Computed properties of CaMgAu2Si (I-4m2)

This crystal was modelled from CaMgAu2Al (I-4m2) by replacing Al by Si.

Method
The geometry is from r2SCAN (our DFT code, 500 eV cutoff) under symmetry constraints. Values from PBEsol (our DFT code) follow a separate relaxation.

Computing times, on virtual CPUs of a shared AMD EPYC server
Method | k-points | One run
r2SCAN (our DFT code) | 9×9×9 | 62 s on 1 CPU
PBEsol (our DFT code) | 9×9×9 | 36 s on 1 CPU
r2SCAN+SOC (VASP) | 9×9×9 | not given
HSE06 (our DFT code) | 7×7×7 | 63 s on 4 CPUs
HSEsol (our DFT code) | 7×7×7 | 54 s on 4 CPUs
One run is the wall time to compute the 5-atom cell from scratch, at fixed geometry with those k-points, plus any analysis of its bands, orbitals and charges, which differs between methods.

The plasma energy is the unscreened one, from the bands' slopes on the Fermi surface, which was sampled on a fine grid of its own, and not on the k-mesh. It is not the plasmon's energy, which is shifted by transitions between bands. Among metals that have been measured, Drude fits to optical data mostly come within 10% of such values for simple and noble metals. They are up to about 40% lower for transition metals and their compounds, and lower still for strongly correlated ones. The mean over directions is a root mean square. Spin-orbit coupling can matter with Au: in tests on metals with 5d elements, it lowered the plasma energy by 5% typically and 17% at most. The resistivity is only the part that phonons cause in a perfect, ordered crystal, by the Boltzmann equation with harmonic phonons and no thermal expansion. In tests, half of 74 compounds measured 1.1 to 2 times r2SCAN's value, or 1.2 to 2.1 times PBEsol's, in part from their defects. A quarter measured more, carbides often several times as much, and a few about a third less than was computed. Spin-orbit coupling is left out, and can matter with Au: in tests with Ta, W, Re, Ir and Pt, leaving it out put the resistivity 4 to 36% low. The mean over directions is the inverse of the mean conductivity, and is near a polycrystal's value.

Structure
data_CaMgAu2Si
_symmetry_space_group_name_H-M 'I-4m2'
_symmetry_Int_Tables_number 119
_cell_length_a 4.21
_cell_length_b 4.21
_cell_length_c 11.557
_cell_angle_alpha 90
_cell_angle_beta 90
_cell_angle_gamma 90
loop_
_atom_site_label
_atom_site_fract_x
_atom_site_fract_y
_atom_site_fract_z
Mg1 0 0.5 0.25
Si1 0.5 0 0.25
Ca1 0 0 0
Au1 0 0 0.382

Stability
At 0 K, r2SCAN finds no imaginary vibration in a supercell of 135 atoms.

Properties
Method | Formation energy (eV/atom) | Volume per atom (Å³) | Resistivity from phonons at 300 K (mean over directions), in μΩ cm | Drude plasma energy (mean over directions), in eV
r2SCAN | −0.557 | 20.48 | 29.5 | 5.40
PBEsol | −0.542 | 20.17 | 27.2 | 5.40

It has no band gap in r2SCAN. It has none in HSE06 or HSEsol either.